Triclinic CaNiP2O7 from first principles

The starting structure is Materials Project mp-19057.

VASP relaxed the atoms and the lattice in PBE+U, with PBE PAW potentials (O, P, Ca_pv, Ni_pv), a 520 eV cutoff, Gaussian smearing of 0.05 eV, U = 6.2 eV on Ni d and 4×4×4 k-points along the computed cell's own vectors. r2SCAN was run once at that geometry, with no U, from the same starting spins. The spins are collinear and spin–orbit coupling is left out, so no moment has an orbital part. An atom's moment is the part within a sphere round it, so the atoms' moments needn't add up to the cell's. In a test, such moments on V to Ni lay typically 0.2 to 0.4 μB from measured ordered moments. In a test, a search of spin orders like the one below ended with antiparallel spins for three in four known antiferromagnets, and with parallel ones for seven in eight ferromagnets.

Computing times, on virtual CPUs of a shared Intel Xeon server
Method | k-points | Work | Runs | Total CPU time
PBE+U (VASP) | 4×4×4 | 1 cell of 22 atoms, relaxed | 3 | 1.9 h
r2SCAN (VASP) | 4×4×4 | 1 cell of 22 atoms, fixed geometry | 1 | 67 min
A total includes any relaxation, mostly from another method's geometry, and further runs for band edges, spin states, other properties or references, whose cells and meshes can differ.

The PBE+U formation energy is against the pure elements, each relaxed by the same method but with no U on Ni. It includes the fitted corrections of Wang et al. (2021) that the Materials Project uses: −0.687 eV for each O and −2.541 eV for each Ni. In a test on known compounds, such values lay typically 0.05 eV per atom from measured enthalpies, and over 0.18 in one case of ten. It doesn't show whether the crystal is stable against other compounds.

The crystal is triclinic (P-1). Its 22-atom cell in extended XYZ format, in Å:
22
Lattice="6.469 0.0037 0.0085 0.856 6.5059 0.0038 0.3207 2.6746 6.1469" pbc="T T T"
O 5.712 5.262 2.958
O 1.934 3.922 3.201
O 6.61 2.584 4.453
O 1.036 6.6 1.706
O 4.171 2.823 2.698
O 3.474 6.362 3.461
O 2.992 4.336 1.004
O 4.654 4.849 5.155
O 6.598 4.375 0.858
O 1.048 4.809 5.301
O 5.183 6.538 0.827
O 2.462 2.646 5.332
O 2.028 2.016 1.556
O 5.617 7.169 4.604
P 1.364 3.497 4.624
P 6.282 5.687 1.536
P 4.817 5.97 4.114
P 2.829 3.214 2.045
Ca 5.82 2.231 1.058
Ca 1.825 6.953 5.101
Ni 4.524 2.726 4.776
Ni 3.121 6.458 1.383

Spin moments in μB, in the same order of atoms:
PBE+U: 0.00 0.00 0.02 0.02 0.02 0.02 0.02 0.02 0.00 0.00 0.04 0.04 0.02 0.02 0.00 0.00 0.00 0.00 0.00 0.00 1.83 1.83
r2SCAN: 0.00 0.00 0.03 0.03 0.03 0.03 0.04 0.04 0.00 0.00 0.06 0.06 0.04 0.04 0.00 0.00 0.00 0.00 0.00 0.00 1.74 1.74

Property | Method and value
Net spin moment of the 22-atom cell | PBE+U gives 4.00 μB, r2SCAN gives 4.00 μB
Formation energy | PBE+U gives −2.739 eV/atom
Volume | PBE+U gives 11.76 Å³ per atom

In PBE+U the state given has parallel spins, and a gap at the computed k-points. Its spins started with sizes of 3 μB on Ni. The crystal was first relaxed from a start with parallel spins, and one other pattern of signs was then tried at that geometry. The first state is the one given. The other had antiparallel spins that cancel, and lay within 1 meV per atom of Ni of it, above or below. So small a difference leaves the true order open. The relaxation kept the symmetry of the atoms and their starting spins. Any distortions of under 0.02 Å were then averaged out.